Relaxed structures: Mg2AuAgZn2

In Mg2AuAgZn2, one Zn atom in 12 (next to 3 Au) was replaced by Al or Cd. All runs used one cell of 36 atoms, in which the atoms and the lattice relaxed.

Mg2AuAgZn2 (P-6m2), relaxed in PBE (Quantum ESPRESSO):
{"group": "P-6m2", "cell": {"a": 4.533, "c": 5.91}, "sites": [["Ag", "1a", 0, 0, 0], ["Au", "1d", "1/3", "2/3", 0.5], ["Mg", "2i", "2/3", "1/3", 0.2515], ["Zn", "1b", 0, 0, 0.5], ["Zn", "1c", "1/3", "2/3", 0]]}

Al substituting for Zn (next to 3 Au) in Mg2AuAgZn2 (P-6m2), 1 in 12, relaxed in PBE (Quantum ESPRESSO):
{"group": "P-62m", "cell": {"a": 7.847, "c": 11.905}, "sites": [["Ag", "2e", 0, 0, 0.2449], ["Ag", "4h", "1/3", "2/3", 0.2514], ["Al", "1a", 0, 0, 0], ["Au", "3f", 0, 0.3274, 0], ["Au", "3g", 0, 0.3333, 0.5], ["Mg", "6i", 0, 0.6602, 0.1252], ["Mg", "6i", 0, 0.6679, 0.3766], ["Zn", "1b", 0, 0, 0.5], ["Zn", "2c", "1/3", "2/3", 0], ["Zn", "2d", "1/3", "2/3", 0.5], ["Zn", "6i", 0, 0.3327, 0.2539]]}

Cd substituting for Zn (next to 3 Au) in Mg2AuAgZn2 (P-6m2), 1 in 12, relaxed in PBE (Quantum ESPRESSO):
{"group": "P-62m", "cell": {"a": 7.897, "c": 11.854}, "sites": [["Ag", "2e", 0, 0, 0.2554], ["Ag", "4h", "1/3", "2/3", 0.2513], ["Au", "3f", 0, 0.348, 0], ["Au", "3g", 0, 0.3335, 0.5], ["Cd", "1a", 0, 0, 0], ["Mg", "6i", 0, 0.6636, 0.1257], ["Mg", "6i", 0, 0.666, 0.3762], ["Zn", "1b", 0, 0, 0.5], ["Zn", "2c", "1/3", "2/3", 0], ["Zn", "2d", "1/3", "2/3", 0.5], ["Zn", "6i", 0, 0.333, 0.2501]]}
